Relaxed structures: TiCoAl

Films of TiCoAl with (001) faces were cut to different thicknesses. Each has the bulk's composition, and bare surfaces. Indices refer to the conventional cell of the ordered crystal (Cmcm). On the tetragonal axes of the simpler crystal in which Al and Ti aren't told apart, (001) is of the type {110}. The in-plane lattice was held at the bulk's, and all atoms relaxed.

The (001) surface of TiCoAl (Cmcm), 4.0 Å film, relaxed in r2SCAN:
6
Lattice="3.8784 0 0 -1.9392 5.1926 0 0 0 14.9948" pbc="T T F"
Ti 1.939 3.935 6.421
Al 1.939 1.016 6.504
Co 0 2.385 6.671
Co 1.939 2.807 8.324
Al 0 4.176 8.49
Ti 0 1.257 8.574

The (001) surface of TiCoAl (Cmcm), 4.0 Å film, relaxed in PBEsol:
6
Lattice="3.8603 0 0 -1.9302 5.183 0 0 0 14.9948" pbc="T T F"
Ti 1.93 3.943 6.449
Al 1.93 1.007 6.494
Co 0 2.402 6.665
Co 1.93 2.781 8.33
Ti 0 1.24 8.546
Al 0 4.176 8.501

The (001) surface of TiCoAl (Cmcm), 6.0 Å film, relaxed in r2SCAN:
9
Lattice="3.8784 0 0 -1.9392 5.1926 0 0 0 16.9897" pbc="T T F"
Al 1.939 1.137 6.403
Ti 1.939 3.966 6.423
Co 0 2.521 6.684
Ti 0 1.089 8.495
Co 1.939 2.763 8.495
Al 0 4.185 8.495
Co 0 2.521 10.306
Al 1.939 1.137 10.587
Ti 1.939 3.966 10.566

The (001) surface of TiCoAl (Cmcm), 6.0 Å film, relaxed in PBEsol:
9
Lattice="3.8603 0 0 -1.9302 5.183 0 0 0 16.9897" pbc="T T F"
Al 1.93 1.124 6.409
Ti 1.93 3.968 6.446
Co 0 2.524 6.693
Ti 0 1.077 8.495
Co 1.93 2.746 8.495
Al 0 4.187 8.495
Co 0 2.524 10.296
Ti 1.93 3.968 10.543
Al 1.93 1.124 10.58

The (001) surface of TiCoAl (Cmcm), 8.0 Å film, relaxed in r2SCAN:
12
Lattice="3.8784 0 0 -1.9392 5.1926 0 0 0 18.9845" pbc="T T F"
Al 1.939 1.09 6.409
Ti 1.939 3.91 6.412
Co 0 2.482 6.694
Ti 0 1.049 8.479
Co 1.939 2.68 8.491
Al 0 4.137 8.461
Al 1.939 1.055 10.523
Co 0 2.512 10.494
Ti 1.939 4.144 10.505
Co 1.939 2.711 12.291
Ti 0 1.282 12.572
Al 0 4.103 12.575

The (001) surface of TiCoAl (Cmcm), 8.0 Å film, relaxed in PBEsol:
12
Lattice="3.8603 0 0 -1.9302 5.183 0 0 0 18.9845" pbc="T T F"
Al 1.93 1.081 6.419
Ti 1.93 3.91 6.437
Co 0 2.485 6.708
Ti 0 1.041 8.484
Co 1.93 2.671 8.494
Al 0 4.136 8.473
Al 1.93 1.047 10.511
Co 0 2.512 10.491
Ti 1.93 4.142 10.501
Co 1.93 2.698 12.277
Ti 0 1.273 12.548
Al 0 4.102 12.565

The (001) surface of TiCoAl (Cmcm), 10.0 Å film, relaxed in r2SCAN:
15
Lattice="3.8784 0 0 -1.9392 5.1926 0 0 0 20.9794" pbc="T T F"
Al 1.939 1.125 6.406
Ti 1.939 3.929 6.383
Co 0 2.532 6.695
Ti 0 1.064 8.463
Co 1.939 2.719 8.494
Al 0 4.172 8.462
Al 1.939 1.083 10.49
Co 0 2.54 10.49
Ti 1.939 4.16 10.49
Ti 0 1.064 12.517
Co 1.939 2.719 12.485
Al 0 4.172 12.517
Co 0 2.532 14.284
Al 1.939 1.125 14.573
Ti 1.939 3.929 14.596

The (001) surface of TiCoAl (Cmcm), 10.0 Å film, relaxed in PBEsol:
15
Lattice="3.8603 0 0 -1.9302 5.183 0 0 0 20.9794" pbc="T T F"
Al 1.93 1.115 6.423
Ti 1.93 3.93 6.421
Co 0 2.529 6.715
Ti 0 1.058 8.476
Co 1.93 2.709 8.504
Al 0 4.169 8.48
Al 1.93 1.079 10.49
Co 0 2.537 10.49
Ti 1.93 4.154 10.49
Ti 0 1.058 12.504
Co 1.93 2.709 12.475
Al 0 4.169 12.499
Co 0 2.529 14.264
Al 1.93 1.115 14.556
Ti 1.93 3.93 14.558
